Trigonal In3Sn2 from first principles

In3Sn2 was built from In3Sb2 (P-3m1) by replacing Sb by Sn.

We optimised the atoms and lattice with plane-wave r2SCAN in our DFT code, keeping the symmetry. For comparison we relaxed it with the hybrid HSE06 (our DFT code), PBEsol (our DFT code) and the machine-learned potential MACE-MPA-0.

Computing times, on virtual CPUs of a shared AMD EPYC server
Method | k-points | One run
r2SCAN (our DFT code) | 8×8×5 | 32 s on 1 CPU
r2SCAN (VASP) | 8×8×5 | not given
PBEsol (our DFT code) | 8×8×5 | 23 s on 1 CPU
r2SCAN+SOC (our DFT code) | 8×8×5 | 58 s on 1 CPU
HSE06 (our DFT code) | 7×7×4 | 28 s on 4 CPUs
HSE03 (our DFT code) | 7×7×4 | 32 s on 4 CPUs
MACE-MPA-0 | n/a | under 1 s on 1 CPU
One run is the wall time to compute the 5-atom cell from scratch, at fixed geometry with those k-points, plus any analysis of its bands, orbitals and charges, which differs between methods.

HSE06 tends to make a metal's bands too wide and its moments too large, so a GGA is often nearer to measurement. The density of states is a broadened average over interpolated bands, and can be 20% or more from the value at the Fermi level itself.

Formation energy (eV/atom): r2SCAN gives 0.043, HSE06 gives 0.079, PBEsol gives 0.041, MACE-MPA-0 gives 0.041
Volume per atom (Å³): r2SCAN gives 29.04, HSE06 gives 29.08, PBEsol gives 28.18, MACE-MPA-0 gives 30.01
Bulk modulus (GPa): HSE06 gives 40, PBEsol gives 44, MACE-MPA-0 gives 32
Density of states at E_F (states/eV per atom): r2SCAN gives 0.45, HSE06 gives 0.46, PBEsol gives 0.49
Shear modulus (GPa): MACE-MPA-0 gives 8
Debye temperature from elasticity (K): MACE-MPA-0 gives 121
Highest phonon at Γ (cm⁻¹): r2SCAN gives 122, HSE06 gives 122, PBEsol gives 118, MACE-MPA-0 gives 108

It has no band gap in r2SCAN, and the states at the Fermi level are mainly Sn p and In p. It has none in HSE06 or HSE03 either.

At 0 K, r2SCAN finds no imaginary vibration at the zone centre, though SOGGA11 in the program VASP finds almost no stiffness against one strain. In r2SCAN it is unstable against its elements.

The crystal is trigonal, P-3m1 (No. 164), with a = 4.634 Å, c = 7.807 Å. Its sites are In 1a (0, 0, 0), 2d (1/3, 2/3, 0.386); Sn 2d (2/3, 1/3, 0.213).